Relaxed structures: Ta2Nb2CN

Films of Ta2Nb2CN with (11-20) faces were cut to different thicknesses. Each has the bulk's composition, and bare surfaces. The in-plane lattice was held at the bulk's, and all atoms relaxed.

Ta2Nb2CN (P3m1), relaxed in r2SCAN+rVV10:
{"group": "P3m1", "cell": {"a": 3.11, "c": 9.774}, "sites": [["C", "1a", 0, 0, 0.5026], ["N", "1a", 0, 0, 0.9968], ["Nb", "1b", "1/3", "2/3", 0.1238], ["Nb", "1c", "2/3", "1/3", 0.3735], ["Ta", "1b", "1/3", "2/3", 0.6292], ["Ta", "1c", "2/3", "1/3", 0.8741]]}

The (11-20) surface of Ta2Nb2CN (P3m1), 4.7 Å film, relaxed in r2SCAN:
18
Lattice="9.793 0 0 0 5.3979 0 0 0 16.1055" pbc="T T F"
Ta 3.71 0.914 6.621
C 4.892 2.645 6.555
N 0.036 2.753 6.585
Nb 6.011 4.387 6.552
Nb 8.668 1.118 6.682
Ta 1.168 4.387 6.698
N 0.011 0.051 8.053
Nb 6.202 1.737 8.053
Ta 1.358 1.769 8.053
Ta 3.603 3.564 8.053
Nb 8.406 3.716 8.053
C 4.898 5.334 8.053
Nb 8.668 1.118 9.424
Ta 1.168 4.387 9.408
Ta 3.71 0.914 9.485
N 0.036 2.753 9.521
C 4.892 2.645 9.551
Nb 6.011 4.387 9.554

The (11-20) surface of Ta2Nb2CN (P3m1), 4.7 Å film, relaxed in PBEsol:
18
Lattice="9.7109 0 0 0 5.3787 0 0 0 16.1055" pbc="T T F"
Ta 3.665 0.933 6.644
N 0.022 2.73 6.573
C 4.857 2.653 6.561
Nb 5.996 4.379 6.587
Nb 8.58 1.089 6.691
Ta 1.158 4.364 6.7
N -0.001 0.032 8.053
Nb 6.146 1.749 8.053
Ta 1.321 1.758 8.053
Ta 3.575 3.571 8.053
Nb 8.366 3.667 8.053
C 4.866 5.334 8.053
Nb 8.58 1.089 9.414
Ta 1.158 4.364 9.406
Ta 3.665 0.933 9.462
N 0.022 2.73 9.533
C 4.857 2.653 9.544
Nb 5.996 4.379 9.519

The (11-20) surface of Ta2Nb2CN (P3m1), 4.7 Å film, relaxed in r2SCAN+rVV10:
18
Lattice="9.7747 0 0 0 5.3858 0 0 0 16.1055" pbc="T T F"
Ta 3.7 0.91 6.622
C 4.883 2.639 6.556
N 0.035 2.747 6.587
Nb 6.003 4.378 6.55
Nb 8.652 1.109 6.674
Ta 1.165 4.384 6.694
N 0.009 0.054 8.053
Nb 6.195 1.732 8.053
Ta 1.355 1.768 8.053
Ta 3.594 3.557 8.053
Nb 8.39 3.71 8.053
C 4.891 5.321 8.053
Nb 8.652 1.109 9.432
Ta 1.165 4.384 9.412
Ta 3.7 0.91 9.484
C 4.883 2.639 9.55
N 0.035 2.747 9.518
Nb 6.003 4.378 9.556

The (11-20) surface of Ta2Nb2CN (P3m1), 6.2 Å film, relaxed in r2SCAN:
24
Lattice="9.793 0 0 0 5.3979 0 0 0 17.6583" pbc="T T F"
C 4.896 2.644 6.55
Nb 6.06 4.346 6.519
Ta 3.649 0.947 6.6
N 0.029 2.778 6.55
Nb 8.614 1.1 6.683
Ta 1.226 4.411 6.706
Nb 6.151 1.727 8.028
Ta 1.264 1.761 7.957
Ta 3.638 3.58 8.027
Nb 8.509 3.727 7.992
C 4.886 5.353 8.013
N 0.044 0.014 8.069
Ta 3.638 0.881 9.631
N 0.044 2.713 9.589
C 4.886 2.654 9.645
Nb 6.151 4.426 9.63
Nb 8.509 1.028 9.666
Ta 1.264 4.46 9.702
Ta 1.226 1.712 10.952
Nb 8.614 3.799 10.975
N 0.029 0.079 11.108
Nb 6.06 1.647 11.14
Ta 3.649 3.646 11.058
C 4.896 5.343 11.109

The (11-20) surface of Ta2Nb2CN (P3m1), 6.2 Å film, relaxed in PBEsol:
24
Lattice="9.7109 0 0 0 5.3787 0 0 0 17.6583" pbc="T T F"
N 0.022 2.752 6.539
Nb 6.012 4.343 6.541
Ta 3.629 0.945 6.613
C 4.861 2.64 6.556
Nb 8.557 1.081 6.682
Ta 1.193 4.399 6.711
Nb 6.099 1.73 8.04
Ta 1.244 1.763 7.975
Ta 3.613 3.569 8.037
Nb 8.452 3.688 8.001
C 4.853 5.339 8.031
N 0.018 0.023 8.085
Ta 3.613 0.879 9.621
N 0.018 2.713 9.573
C 4.853 2.65 9.628
Nb 6.099 4.42 9.618
Nb 8.452 0.998 9.657
Ta 1.244 4.453 9.684
Ta 1.193 1.71 10.947
Ta 3.629 3.634 11.045
Nb 8.557 3.77 10.977
N 0.022 0.062 11.12
Nb 6.012 1.654 11.118
C 4.861 5.329 11.102

The (11-20) surface of Ta2Nb2CN (P3m1), 6.2 Å film, relaxed in r2SCAN+rVV10:
24
Lattice="9.7747 0 0 0 5.3858 0 0 0 17.6583" pbc="T T F"
Nb 6.051 4.34 6.517
Ta 3.641 0.943 6.6
C 4.887 2.639 6.552
N 0.028 2.769 6.554
Nb 8.599 1.091 6.679
Ta 1.222 4.405 6.704
Nb 6.142 1.724 8.029
Ta 1.264 1.757 7.961
Ta 3.628 3.573 8.028
Nb 8.492 3.717 7.995
C 4.877 5.342 8.016
N 0.042 0.015 8.073
Ta 3.628 0.88 9.63
C 4.877 2.649 9.642
N 0.042 2.708 9.585
Nb 6.142 4.417 9.629
Nb 8.492 1.024 9.663
Ta 1.264 4.45 9.697
Ta 1.222 1.712 10.955
Nb 8.599 3.784 10.979
N 0.028 0.076 11.105
Nb 6.051 1.647 11.141
Ta 3.641 3.636 11.058
C 4.887 5.332 11.106

The (11-20) surface of Ta2Nb2CN (P3m1), 7.8 Å film, relaxed in r2SCAN:
30
Lattice="9.793 0 0 0 5.3979 0 0 0 19.211" pbc="T T F"
Nb 6.066 4.381 6.547
Ta 3.656 0.947 6.606
N 0.04 2.746 6.555
C 4.882 2.659 6.553
Nb 8.647 1.077 6.662
Ta 1.191 4.398 6.682
Nb 6.171 1.741 8.006
Ta 1.296 1.769 7.999
Ta 3.611 3.592 8.018
Nb 8.485 3.702 7.98
C 4.881 5.363 8.009
N 0.027 0.022 8.061
Ta 3.682 0.882 9.606
Nb 8.608 0.977 9.606
N 0.036 2.718 9.606
C 4.88 2.671 9.606
Ta 1.218 4.475 9.606
Nb 6.085 4.452 9.606
N 0.027 0.022 11.15
Nb 6.171 1.741 11.205
Ta 1.296 1.769 11.212
Ta 3.611 3.592 11.193
Nb 8.485 3.702 11.231
C 4.881 5.363 11.202
Nb 8.647 1.077 12.549
Ta 1.191 4.398 12.529
Ta 3.656 0.947 12.605
N 0.04 2.746 12.657
C 4.882 2.659 12.658
Nb 6.066 4.381 12.664

The (11-20) surface of Ta2Nb2CN (P3m1), 7.8 Å film, relaxed in PBEsol:
30
Lattice="9.7109 0 0 0 5.3787 0 0 0 19.211" pbc="T T F"
N 0.04 2.723 6.502
Ta 3.625 0.952 6.627
C 4.844 2.659 6.567
Nb 6.025 4.37 6.584
Nb 8.588 1.07 6.667
Ta 1.165 4.378 6.684
Nb 6.113 1.748 8.024
Ta 1.258 1.778 8.011
Ta 3.583 3.588 8.032
Nb 8.459 3.639 8.001
C 4.844 5.353 8.026
N 0.014 0.021 8.064
Ta 3.65 0.882 9.606
Nb 8.525 0.933 9.606
N 0.014 2.704 9.606
C 4.844 2.671 9.606
Ta 1.195 4.479 9.606
Nb 6.042 4.453 9.606
N 0.014 0.021 11.147
Nb 6.113 1.748 11.187
Ta 1.258 1.778 11.2
Ta 3.583 3.588 11.179
Nb 8.459 3.639 11.21
C 4.844 5.353 11.185
Nb 8.588 1.07 12.544
Ta 1.165 4.378 12.527
Ta 3.625 0.952 12.584
C 4.844 2.659 12.644
Nb 6.025 4.37 12.628
N 0.04 2.723 12.709

The (11-20) surface of Ta2Nb2CN (P3m1), 7.8 Å film, relaxed in r2SCAN+rVV10:
30
Lattice="9.7747 0 0 0 5.3858 0 0 0 19.211" pbc="T T F"
Nb 6.055 4.376 6.546
Ta 3.647 0.943 6.606
N 0.039 2.738 6.565
C 4.873 2.654 6.557
Nb 8.631 1.067 6.659
Ta 1.19 4.392 6.68
Nb 6.162 1.739 8.008
Ta 1.296 1.764 8.004
Ta 3.601 3.585 8.021
Nb 8.467 3.693 7.985
C 4.872 5.352 8.012
N 0.028 0.021 8.064
Ta 3.673 0.881 9.606
Nb 8.589 0.973 9.606
N 0.035 2.712 9.606
C 4.872 2.665 9.606
Nb 6.076 4.444 9.606
Ta 1.218 4.466 9.606
N 0.028 0.021 11.147
Nb 6.162 1.739 11.203
Ta 1.296 1.764 11.207
Ta 3.601 3.585 11.19
Nb 8.467 3.693 11.226
C 4.872 5.352 11.199
Ta 1.19 4.392 12.531
Ta 3.647 0.943 12.605
Nb 8.631 1.067 12.552
N 0.039 2.738 12.646
C 4.873 2.654 12.654
Nb 6.055 4.376 12.665

The (11-20) surface of Ta2Nb2CN (P3m1), 9.3 Å film, relaxed in r2SCAN:
36
Lattice="9.793 0 0 0 5.3979 0 0 0 20.7638" pbc="T T F"
N 0.038 2.756 6.545
Nb 6.061 4.384 6.54
Ta 3.643 0.946 6.613
C 4.886 2.659 6.559
Nb 8.648 1.069 6.67
Ta 1.196 4.41 6.693
Nb 6.173 1.745 8.008
Ta 1.273 1.766 7.981
Ta 3.611 3.594 8.02
Nb 8.492 3.697 7.966
C 4.878 5.367 8.024
N 0.031 0.008 8.085
Ta 3.659 0.883 9.605
Nb 8.582 0.967 9.611
N 0.033 2.725 9.606
C 4.884 2.671 9.588
Ta 1.246 4.478 9.635
Nb 6.115 4.455 9.595
Ta 1.246 1.78 11.129
N 0.033 0.026 11.158
Nb 6.115 1.756 11.169
Ta 3.659 3.582 11.159
Nb 8.582 3.666 11.153
C 4.884 5.37 11.176
Ta 3.611 0.895 12.744
N 0.031 2.707 12.679
C 4.878 2.668 12.74
Nb 8.492 0.998 12.798
Nb 6.173 4.444 12.756
Ta 1.273 4.465 12.782
Ta 1.196 1.711 14.071
Nb 8.648 3.768 14.094
N 0.038 0.057 14.219
Nb 6.061 1.685 14.224
Ta 3.643 3.645 14.151
C 4.886 5.358 14.204

The (11-20) surface of Ta2Nb2CN (P3m1), 9.3 Å film, relaxed in PBEsol:
36
Lattice="9.7109 0 0 0 5.3787 0 0 0 20.7638" pbc="T T F"
N 0.037 2.728 6.5
Ta 3.62 0.953 6.634
C 4.849 2.657 6.574
Nb 6.018 4.371 6.577
Nb 8.584 1.065 6.676
Ta 1.175 4.382 6.698
Nb 6.115 1.75 8.035
Ta 1.243 1.771 7.999
Ta 3.586 3.586 8.042
Nb 8.462 3.647 7.99
C 4.843 5.356 8.043
N 0.016 0.014 8.084
Ta 3.628 0.882 9.605
Nb 8.518 0.939 9.616
N 0.016 2.709 9.596
C 4.846 2.669 9.592
Ta 1.209 4.476 9.632
Nb 6.065 4.453 9.596
Ta 1.209 1.787 11.132
Nb 8.518 3.628 11.147
N 0.016 0.019 11.168
Nb 6.065 1.763 11.168
Ta 3.628 3.572 11.159
C 4.846 5.359 11.172
Ta 3.586 0.897 12.722
N 0.016 2.703 12.68
C 4.843 2.667 12.721
Nb 6.115 4.439 12.729
Nb 8.462 0.958 12.774
Ta 1.243 4.46 12.764
Ta 1.175 1.692 14.066
Ta 3.62 3.643 14.13
Nb 8.584 3.754 14.087
Nb 6.018 1.681 14.187
C 4.849 5.347 14.19
N 0.037 0.039 14.263

The (11-20) surface of Ta2Nb2CN (P3m1), 9.3 Å film, relaxed in r2SCAN+rVV10:
36
Lattice="9.7747 0 0 0 5.3858 0 0 0 20.7638" pbc="T T F"
Nb 6.052 4.378 6.541
Ta 3.634 0.942 6.615
N 0.037 2.747 6.556
C 4.876 2.654 6.564
Nb 8.632 1.06 6.669
Ta 1.195 4.403 6.693
Nb 6.164 1.741 8.011
Ta 1.273 1.762 7.989
Ta 3.602 3.586 8.025
Nb 8.474 3.69 7.972
C 4.869 5.356 8.028
N 0.03 0.009 8.089
Ta 3.651 0.882 9.607
Nb 8.564 0.964 9.613
N 0.032 2.719 9.605
C 4.875 2.666 9.588
Nb 6.107 4.445 9.597
Ta 1.244 4.469 9.636
Ta 1.244 1.776 11.127
N 0.032 0.026 11.159
Nb 6.107 1.752 11.167
Ta 3.651 3.575 11.157
Nb 8.564 3.657 11.151
C 4.875 5.358 11.176
Ta 3.602 0.893 12.739
N 0.03 2.702 12.675
C 4.869 2.663 12.736
Nb 8.474 0.997 12.792
Nb 6.164 4.434 12.753
Ta 1.273 4.455 12.775
Ta 1.195 1.71 14.071
Ta 3.634 3.635 14.148
Nb 8.632 3.753 14.095
N 0.037 0.054 14.208
Nb 6.052 1.685 14.223
C 4.876 5.347 14.2
